Crystal record: AuCuZnAl (F-43m)

AuCuZnAl was derived from PdCuZnAl (F-43m) by replacing Pd by Au.

Method
We optimised the atoms and lattice with plane-wave r2SCAN in our DFT code, keeping the symmetry. For comparison we relaxed it with the hybrid HSE06 (our DFT code), PBEsol (our DFT code) and the machine-learned potential PET-OMat-S.

Computing times, on virtual CPUs of a shared AMD EPYC server
Method | k-points | One run
r2SCAN (our DFT code) | 11×11×11 | 30 s on 1 CPU
r2SCAN (GPAW) | 11×11×11 | not given
PBEsol (our DFT code) | 11×11×11 | 21 s on 1 CPU
mBEEF (VASP) | 11×11×11 | not given
r2SCAN+rVV10 (our DFT code) | 11×11×11 | 17 s on 1 CPU
HSE06 (our DFT code) | 9×9×9 | 35 s on 4 CPUs
PET-OMat-S | n/a | under 1 s on 1 CPU
One run is the wall time to compute the 4-atom cell from scratch, at fixed geometry with those k-points, plus any analysis of its bands, orbitals and charges, which differs between methods.

A machine-learned potential finds that this structure, once disturbed, distorts and gains at least 27 meV per atom. The Fermi velocity is from interpolated bands, which at times puts it 10 to 20% too low. HSE06 tends to make a metal's bands too wide and its moments too large, so a GGA is often nearer to measurement. The density of states is a broadened average over interpolated bands, and can be 20% or more from the value at the Fermi level itself.

Structure
The crystal is cubic (F-43m). Its primitive cell in JSON:
{"lattice_angstrom": [[0.0, 3.0581, 3.0581], [3.0581, 0.0, 3.0581], [3.0581, 3.0581, 0.0]], "species": ["Al", "Cu", "Zn", "Au"], "fractional": [[0.25, 0.25, 0.25], [0.5, 0.5, 0.5], [0.75, 0.75, 0.75], [0.0, 0.0, 0.0]]}

Stability
At 0 K, PBEsol finds almost no stiffness against one strain, though HSE06 finds no imaginary vibration at the zone centre.

Properties
Property | r2SCAN | HSE06 | PBEsol | PET-OMat-S
Formation energy (eV/atom) | −0.212 | −0.252 | −0.223 | −0.202
Volume per atom (Å³) | 14.30 | 14.60 | 14.16 | 14.73
Bulk modulus (GPa) | n/a | 125 | n/a | n/a
Density of states at E_F (states/eV per atom) | 0.17 | 0.16 | 0.18 | n/a
Shear modulus (GPa) | n/a | 31 | n/a | n/a
Highest phonon at Γ (cm⁻¹) | n/a | 232 | 241 | 219
Mean Fermi velocity (10⁵ m/s) | 14.8 | 16.8 | 14.2 | n/a

It has no band gap in r2SCAN. It has none in HSE06 either.